Relaxed structures: Ca2SnO4

Films of Ca2SnO4 were cut with (010) or (100) faces. Each has the bulk's composition, and bare surfaces. The in-plane lattice was held at the bulk's, and all atoms relaxed.

The (010) surface of Ca2SnO4 (Pbam), 9.7 Å film, relaxed in PBEsol (Quantum ESPRESSO):
14
Lattice="3.266 0 0 0 5.7268 0 0 0 21.6037" pbc="T T F"
O 0 4.703 6.59
Ca 1.633 3.373 6.867
O 1.633 1.356 7.896
Sn 0 0.029 8.323
O 1.633 4.45 8.932
O 0 0.809 10.216
Ca 1.633 2.459 10.221
O 0 3.673 11.388
Ca 1.633 5.323 11.383
O 1.633 1.587 12.672
Sn 0 2.892 13.281
O 1.633 4.22 13.707
Ca 1.633 0.509 14.736
O 0 1.84 15.013

The (100) surface of Ca2SnO4 (Pbam), 8.6 Å film, relaxed in PBEsol (Quantum ESPRESSO):
21
Lattice="9.6628 0 0 0 3.266 0 0 0 21.3707" pbc="T T F"
O 0.803 1.633 6.637
O 7.712 0 7.146
Sn 9.632 0 7.649
Ca 2.858 1.633 7.556
Ca 6.838 1.633 8.294
O 1.928 0 8.603
O 9.218 1.633 9.111
O 4.466 1.633 9.264
O 6.751 0 10.031
Ca 1.64 1.633 10.292
Sn 4.831 0 10.685
Ca 8.022 1.633 11.078
O 2.911 0 11.34
O 5.197 1.633 12.107
O 0.445 1.633 12.259
O 7.735 0 12.768
Ca 2.825 1.633 13.077
Sn 0.031 0 13.722
Ca 6.805 1.633 13.815
O 1.95 0 14.225
O 8.86 1.633 14.733
